Relaxed structures: Ag4Cd2Si2SeSTe6

In Ag4Cd2Si2SeSTe6, every Cd atom was replaced by Ca, Zn or Hg. Each began in the structure of Ag4Cd2Si2SeSTe6, and the atoms and the lattice relaxed within its symmetry.

Ag4Cd2Si2SeSTe6 (P1), relaxed in PBEsol (VASP):
16
Lattice="-0.1136 -4.3781 -6.0274 -0.1018 4.3785 -6.0277 8.6495 0.0116 0.0009" pbc="T T T"
Te 4.558 0.048 -10.774
Se 8.43 0.037 -10.569
Cd 2.173 -0.041 -9.227
Si 6.54 -0.036 -9.169
Te 6.35 2.073 -7.77
Te 2.132 -2.382 -7.676
Te 6.354 -2.057 -7.718
Te 2.239 2.382 -7.73
Ag 8.529 -2.274 -6.156
Cd -0.065 2.245 -6.127
Ag 4.237 -1.897 -5.993
Ag 4.306 1.972 -5.921
Te 0.199 -0.072 -4.595
S 4.142 0.011 -4.448
Si 2.371 0.047 -3.266
Ag 6.406 0.042 -3.197

Ag4Zn2Si2SeSTe6 (P1), held on the lattice of Ag4Cd2Si2SeSTe6, relaxed in PBEsol (VASP):
16
Lattice="-0.1136 -4.378 -6.0274 -0.1018 4.3785 -6.0278 8.6496 0.0116 0.0009" pbc="T T T"
Se -0.157 -0.082 -10.589
Te 4.435 0.051 -10.63
Zn 2.094 -0.041 -9.204
Si 6.559 -0.055 -9.132
Te 2.13 2.324 -7.771
Te 2.133 -2.29 -7.745
Te 6.384 -2.094 -7.687
Te 6.489 2.077 -7.683
Ag -0.065 -2.317 -6.105
Zn 0.003 2.265 -6.131
Ag 4.23 -1.946 -5.987
Ag 4.277 2.039 -5.993
Te 0.191 0.038 -4.697
S 4.13 0.029 -4.474
Si 2.349 0.072 -3.302
Ag 6.417 0.006 -3.208
